Pt4GeTe5 (R-3m)

Pt4GeTe5 was modelled from Sn4GeTe5 (R-3m) by replacing Sn by Pt.

r2SCAN: meta-GGA DFT (our DFT code), gave the structure
PBEsol: plane-wave DFT (our DFT code), relaxed for itself
PET-OMat-S: machine-learned potential, relaxed for itself

Computing times, on virtual CPUs of a shared AMD EPYC server
Method | k-points | One run
r2SCAN (our DFT code) | 8×8×8 | 1.9 min on 1 CPU
PBEsol (our DFT code) | 8×8×8 | 62 s on 1 CPU
rMS-RPBEl (VASP) | 8×8×8 | not given
r2SCAN+rVV10 (our DFT code) | 8×8×8 | 2.8 min on 4 CPUs
HSE06 (our DFT code) | 5×5×5 | 1.8 min on 6 CPUs
PET-OMat-S | n/a | under 1 s on 1 CPU
One run is the wall time to compute the 10-atom cell from scratch, at fixed geometry with those k-points, plus any analysis of its bands, orbitals and charges, which differs between methods.

The density of states is a broadened average over interpolated bands, and can be 20% or more from the value at the Fermi level itself.

The crystal is trigonal (R-3m). Its primitive cell in POSCAR format:
Pt4GeTe5
1.0
1.9857 3.4393 0
-1.9857 3.4393 0
0 -2.2928 16.1265
Ge Pt Te
1 4 5
Direct
0 0 0
0.1987 0.1987 0.5961
0.8013 0.8013 0.4039
0.4017 0.4017 0.2051
0.5983 0.5983 0.7949
0.5 0.5 0.5
0.1014 0.1014 0.3041
0.8986 0.8986 0.6959
0.296 0.296 0.8881
0.704 0.704 0.1119

Property | r2SCAN | PBEsol | PET-OMat-S
Formation energy (eV/atom) | −0.162 | −0.163 | −0.162
Volume per atom (Å³) | 22.03 | 21.53 | 22.54
Bulk modulus (GPa) | 105 | 111 | 90
Density of states at E_F (states/eV per atom) | 0.42 | 0.44 | n/a
Shear modulus (GPa) | 44 | 40 | 32
Debye temperature from elasticity (K) | 234 | 224 | 202
Highest phonon at Γ (cm⁻¹) | n/a | 147 | 153

It has no band gap in r2SCAN, and the states at the Fermi level are mainly Te p and Pt d.

At 0 K, PBEsol finds no imaginary vibration at the zone centre.